Relaxed structures: NbAl3

Superlattices of NbAl3 and NbPt3 were built with (100) interfaces. Each has n planes of Al and then n of Pt, and n was varied. Each stands free: its atoms and lattice relaxed, so the two kinds of layer share one in-plane lattice. The two pure crystals are given unstrained, in the same structure.

Nb2Al3Pt3 (Pmmm), 1 + 1 superlattice, relaxed in PBEsol:
{"group": "Pmmm", "cell": {"a": 3.774, "b": 4.184, "c": 7.804}, "sites": [["Al", "1f", 0.5, 0.5, 0], ["Al", "2s", 0.5, 0, 0.2595], ["Nb", "1a", 0, 0, 0], ["Nb", "1h", 0.5, 0.5, 0.5], ["Pt", "1c", 0, 0, 0.5], ["Pt", "2r", 0, 0.5, 0.2476]]}

Nb2Al3Pt3 (Pmmm), 1 + 1 superlattice, relaxed in HSE06:
{"group": "Pmmm", "cell": {"a": 3.826, "b": 4.218, "c": 7.691}, "sites": [["Al", "1f", 0.5, 0.5, 0], ["Al", "2s", 0.5, 0, 0.2612], ["Nb", "1a", 0, 0, 0], ["Nb", "1h", 0.5, 0.5, 0.5], ["Pt", "1c", 0, 0, 0.5], ["Pt", "2r", 0, 0.5, 0.2455]]}

Nb2Al3Pt3 (Pmmn), 2 + 2 superlattice, relaxed in PBEsol:
{"group": "Pmmn", "origin": 2, "cell": {"a": 3.927, "b": 8.092, "c": 7.794}, "sites": [["Al", "2b", 0.25, 0.75, 0.865], ["Al", "4e", 0.25, 0.5085, 0.1406], ["Nb", "2a", 0.25, 0.25, 0.3866], ["Nb", "2a", 0.25, 0.25, 0.8948], ["Pt", "2b", 0.25, 0.75, 0.3712], ["Pt", "4e", 0.25, 0.5046, 0.6346]]}

Nb2Al3Pt3 (Pmmn), 2 + 2 superlattice, relaxed in HSE06:
{"group": "Pmmn", "origin": 2, "cell": {"a": 3.926, "b": 8.078, "c": 7.867}, "sites": [["Al", "2b", 0.25, 0.75, 0.8664], ["Al", "4e", 0.25, 0.5101, 0.1434], ["Nb", "2a", 0.25, 0.25, 0.388], ["Nb", "2a", 0.25, 0.25, 0.8949], ["Pt", "2b", 0.25, 0.75, 0.3716], ["Pt", "4e", 0.25, 0.506, 0.6375]]}
